Relaxed structures: Ga3Al4PAs6

In Ga3Al4PAs6, one Ga atom in 6 (next to 2 As and 2 P) was replaced by Si, Ge or Cd. All runs used one cell of 28 atoms, in which the atoms and the lattice relaxed.

Si substituting for Ga (next to 2 As and 2 P) in Ga3Al4PAs6 (Cm), 1 in 6, relaxed in r2SCAN:
28
Lattice="6.5845 2.0149 0.0253 -0.0017 8.0654 0.0019 -1.1534 4.0358 11.7693" pbc="T T T"
Ga 0.004 4.055 0.089
Ga -0.013 8.043 0.113
As 4.158 6.045 0.449
As 4.13 2.017 0.491
Al 3.517 4.054 1.719
Al 3.531 8.041 1.701
P 1.17 4.081 2.173
P 1.188 8.023 2.182
Si 0.668 6.053 3.244
Ga 0.651 2.018 3.271
As 4.829 4.027 3.783
As 4.899 8.071 3.767
Al 4.273 6.041 5.024
Al 4.266 10.09 5.058
As 1.815 6.062 5.352
As 1.844 10.071 5.418
Al 1.224 4.024 6.655
Al 1.217 8.075 6.678
As 5.414 6.057 7.183
As 5.419 10.075 7.208
Al 4.821 12.104 8.449
Al 4.827 8.06 8.482
As 2.408 4.051 8.804
As 2.409 8.05 8.82
Ga 1.817 6.046 10.107
Ga 1.82 10.088 10.07
As -0.575 6.044 10.615
As -0.578 10.093 10.565

Si substituting for Ga (next to 2 As and 2 P) in Ga3Al4PAs6 (Cm), 1 in 6, relaxed in PBEsol:
28
Lattice="6.5762 2.013 0.0264 -0.0021 8.0592 0.0022 -1.1503 4.0332 11.7556" pbc="T T T"
Ga 0.005 4.054 0.091
Ga 6.561 10.048 0.145
As 4.153 6.039 0.442
As 4.123 2.015 0.491
Al 3.508 4.053 1.717
Al 3.524 8.031 1.699
P 1.166 4.077 2.171
P 1.184 8.018 2.181
Si 0.668 6.048 3.239
Ga 0.652 2.017 3.266
As 4.827 4.023 3.778
As 4.895 8.066 3.762
Al 4.273 6.038 5.019
Al 4.267 10.081 5.055
As 1.816 6.058 5.341
As 1.844 10.062 5.406
Al 1.225 4.022 6.64
Al 1.217 8.068 6.666
As 5.408 6.054 7.18
As 5.412 10.065 7.208
Al 4.815 12.096 8.444
Al 4.823 8.052 8.482
As 2.403 4.05 8.793
As 2.404 8.042 8.81
Ga 1.815 6.04 10.095
Ga 1.818 10.081 10.052
As -0.571 6.039 10.614
As -0.575 10.088 10.559

Ge substituting for Ga (next to 2 As and 2 P) in Ga3Al4PAs6 (Cm), 1 in 6, relaxed in r2SCAN:
28
Lattice="6.6185 2.0194 0.0058 0.006 8.058 -0.0012 -1.189 4.0263 11.8608" pbc="T T T"
Ga 0.009 4.021 0.069
Ga 0.029 8.072 0.059
As 4.207 2.018 0.445
As 4.19 6.041 0.459
Al 3.554 4.02 1.702
Al 3.559 8.07 1.686
P 1.207 3.973 2.126
P 1.225 8.137 2.114
Ga 0.627 2.019 3.325
Ge 0.652 6.059 3.272
As 4.832 4.022 3.796
As 4.811 8.053 3.808
Al 4.25 6.024 5.074
Al 4.252 10.083 5.086
As 1.826 6.041 5.486
As 1.828 10.071 5.469
Al 1.202 4.017 6.746
Al 1.211 8.068 6.748
As 5.418 6.04 7.227
As 5.432 10.079 7.228
Al 4.832 8.062 8.493
Al 4.827 12.086 8.509
As 2.403 4.029 8.889
As 2.416 8.057 8.885
Ga 1.818 6.045 10.169
Ga 1.82 10.071 10.171
As -0.588 6.048 10.629
As -0.587 10.067 10.649

Ge substituting for Ga (next to 2 As and 2 P) in Ga3Al4PAs6 (Cm), 1 in 6, relaxed in PBEsol:
28
Lattice="6.598 2.0137 0.0142 -0.0003 8.056 0.0027 -1.1755 4.0321 11.8337" pbc="T T T"
Ga 0.003 4.026 0.073
Ga 0.011 8.057 0.074
As 4.179 2.017 0.455
As 4.17 6.039 0.457
Al 3.535 4.025 1.705
Al 3.542 8.058 1.693
P 1.191 3.982 2.132
P 1.2 8.108 2.135
Ga 0.626 2.016 3.318
Ge 0.656 6.045 3.256
As 4.821 4.024 3.792
As 4.822 8.061 3.803
Al 4.257 6.027 5.068
Al 4.251 10.086 5.087
As 1.822 6.048 5.452
As 1.827 10.069 5.452
Al 1.209 4.017 6.721
Al 1.21 8.072 6.729
As 5.41 6.041 7.223
As 5.417 10.075 7.233
Al 4.823 8.057 8.494
Al 4.818 12.087 8.505
As 2.401 4.037 8.867
As 2.407 8.054 8.869
Ga 1.816 6.046 10.148
Ga 1.816 10.072 10.141
As -0.582 6.047 10.627
As -0.583 10.073 10.635

Cd substituting for Ga (next to 2 As and 2 P) in Ga3Al4PAs6 (Cm), 1 in 6, relaxed in r2SCAN:
28
Lattice="6.6464 1.9925 -0.0073 -0.0043 7.9841 -0.0026 -1.2229 3.9889 12.0292" pbc="T T T"
Ga 0.04 0.034 0.025
Ga 0.025 3.963 0.06
As 4.262 1.99 0.41
As 4.232 5.983 0.472
Al 3.572 3.959 1.714
Al 3.547 8.007 1.721
P 1.209 8.083 2.043
P 1.239 3.888 2.063
Ga 0.609 1.994 3.355
Cd 0.609 5.989 3.371
As 4.828 3.992 3.835
As 4.687 7.978 3.867
Al 4.2 9.985 5.14
Al 4.212 5.978 5.17
As 1.773 9.991 5.545
As 1.831 5.969 5.674
Al 1.208 3.983 6.903
Al 1.207 7.986 6.869
As 5.437 5.972 7.31
As 5.425 9.988 7.282
Al 4.823 7.987 8.564
Al 4.835 11.966 8.617
As 2.409 8.003 9.021
As 2.414 11.948 9.044
Ga 1.817 5.99 10.313
Ga 1.818 9.969 10.368
As -0.607 5.997 10.7
As -0.601 9.968 10.778

Cd substituting for Ga (next to 2 As and 2 P) in Ga3Al4PAs6 (Cm), 1 in 6, relaxed in PBEsol:
28
Lattice="6.6344 1.9887 -0.0051 -0.0047 7.9702 -0.0021 -1.217 3.9827 12.0109" pbc="T T T"
Ga 0.041 0.034 0.031
Ga 0.025 3.954 0.066
As 4.254 1.986 0.409
As 4.225 5.973 0.475
Al 3.558 3.95 1.714
Al 3.534 7.994 1.723
P 1.228 3.891 2.07
P 1.199 8.058 2.051
Ga 0.611 1.99 3.341
Cd 0.612 5.978 3.356
As 4.825 3.985 3.826
As 4.697 7.964 3.859
Al 4.196 9.969 5.133
Al 4.207 5.967 5.162
As 1.77 9.975 5.528
As 1.821 5.96 5.646
Al 1.212 3.976 6.892
Al 1.211 7.974 6.857
As 5.429 5.961 7.3
As 5.419 9.973 7.273
Al 4.817 7.973 8.556
Al 4.83 11.945 8.613
As 2.405 7.991 9.01
As 2.41 11.927 9.034
Ga 1.815 5.981 10.298
Ga 1.817 9.952 10.358
As -0.604 5.988 10.689
As -0.597 9.951 10.77
